Relaxed structures: YPd2Al

In YPd2Al at 9 GPa, every Al atom was replaced by Ga, Cd or In. Each began in the structure of YPd2Al, and the atoms and the lattice relaxed at 9 GPa within its symmetry.

YPd2Al (P63/mmc), at 9 GPa, relaxed in vdW-DF3-opt1 (Quantum ESPRESSO):
{"group": "P6_3/mmc", "cell": {"a": 4.251, "c": 8.791}, "sites": [["Al", "2a", 0, 0, 0], ["Pd", "4f", "1/3", "2/3", 0.5823], ["Y", "2c", "1/3", "2/3", 0.25]]}

YPd2Ga (P63/mmc), at 9 GPa, relaxed in r2SCAN (our DFT code):
{"group": "P6_3/mmc", "cell": {"a": 4.284, "c": 8.759}, "sites": [["Ga", "2a", 0, 0, 0], ["Pd", "4f", "1/3", "2/3", 0.5814], ["Y", "2c", "1/3", "2/3", 0.25]]}

YPd2Ga (P63/mmc), at 9 GPa, relaxed in PBEsol (our DFT code):
{"group": "P6_3/mmc", "cell": {"a": 4.26, "c": 8.664}, "sites": [["Ga", "2a", 0, 0, 0], ["Pd", "4f", "1/3", "2/3", 0.5819], ["Y", "2c", "1/3", "2/3", 0.25]]}

YPd2Ga (P63/mmc), at 9 GPa, relaxed in vdW-DF3-opt1 (Quantum ESPRESSO):
{"group": "P6_3/mmc", "cell": {"a": 4.269, "c": 8.682}, "sites": [["Ga", "2a", 0, 0, 0], ["Pd", "4f", "1/3", "2/3", 0.583], ["Y", "2c", "1/3", "2/3", 0.25]]}

YPd2Ga (P63/mmc), at 9 GPa, relaxed in HSE06 (our DFT code):
{"group": "P6_3/mmc", "cell": {"a": 4.29, "c": 8.772}, "sites": [["Ga", "2a", 0, 0, 0], ["Pd", "4f", "1/3", "2/3", 0.5812], ["Y", "2c", "1/3", "2/3", 0.25]]}

YPd2Cd (P63/mmc), at 9 GPa, relaxed in r2SCAN (our DFT code):
{"group": "P6_3/mmc", "cell": {"a": 4.48, "c": 8.571}, "sites": [["Cd", "2a", 0, 0, 0], ["Pd", "4f", "1/3", "2/3", 0.5882], ["Y", "2c", "1/3", "2/3", 0.25]]}

YPd2Cd (P63/mmc), at 9 GPa, relaxed in PBEsol (our DFT code):
{"group": "P6_3/mmc", "cell": {"a": 4.454, "c": 8.464}, "sites": [["Cd", "2a", 0, 0, 0], ["Pd", "4f", "1/3", "2/3", 0.5878], ["Y", "2c", "1/3", "2/3", 0.25]]}

YPd2Cd (P63/mmc), at 9 GPa, relaxed in vdW-DF3-opt1 (Quantum ESPRESSO):
{"group": "P6_3/mmc", "cell": {"a": 4.466, "c": 8.482}, "sites": [["Cd", "2a", 0, 0, 0], ["Pd", "4f", "1/3", "2/3", 0.5885], ["Y", "2c", "1/3", "2/3", 0.25]]}

YPd2Cd (P63/mmc), at 9 GPa, relaxed in HSE06 (our DFT code):
{"group": "P6_3/mmc", "cell": {"a": 4.497, "c": 8.557}, "sites": [["Cd", "2a", 0, 0, 0], ["Pd", "4f", "1/3", "2/3", 0.5873], ["Y", "2c", "1/3", "2/3", 0.25]]}

YPd2In (P63/mmc), at 9 GPa, relaxed in r2SCAN (our DFT code):
{"group": "P6_3/mmc", "cell": {"a": 4.486, "c": 8.638}, "sites": [["In", "2a", 0, 0, 0], ["Pd", "4f", "1/3", "2/3", 0.5861], ["Y", "2c", "1/3", "2/3", 0.25]]}

YPd2In (P63/mmc), at 9 GPa, relaxed in PBEsol (our DFT code):
{"group": "P6_3/mmc", "cell": {"a": 4.458, "c": 8.544}, "sites": [["In", "2a", 0, 0, 0], ["Pd", "4f", "1/3", "2/3", 0.5863], ["Y", "2c", "1/3", "2/3", 0.25]]}

YPd2In (P63/mmc), at 9 GPa, relaxed in vdW-DF3-opt1 (Quantum ESPRESSO):
{"group": "P6_3/mmc", "cell": {"a": 4.463, "c": 8.576}, "sites": [["In", "2a", 0, 0, 0], ["Pd", "4f", "1/3", "2/3", 0.5871], ["Y", "2c", "1/3", "2/3", 0.25]]}

YPd2In (P63/mmc), at 9 GPa, relaxed in HSE06 (our DFT code):
{"group": "P6_3/mmc", "cell": {"a": 4.494, "c": 8.635}, "sites": [["In", "2a", 0, 0, 0], ["Pd", "4f", "1/3", "2/3", 0.5855], ["Y", "2c", "1/3", "2/3", 0.25]]}
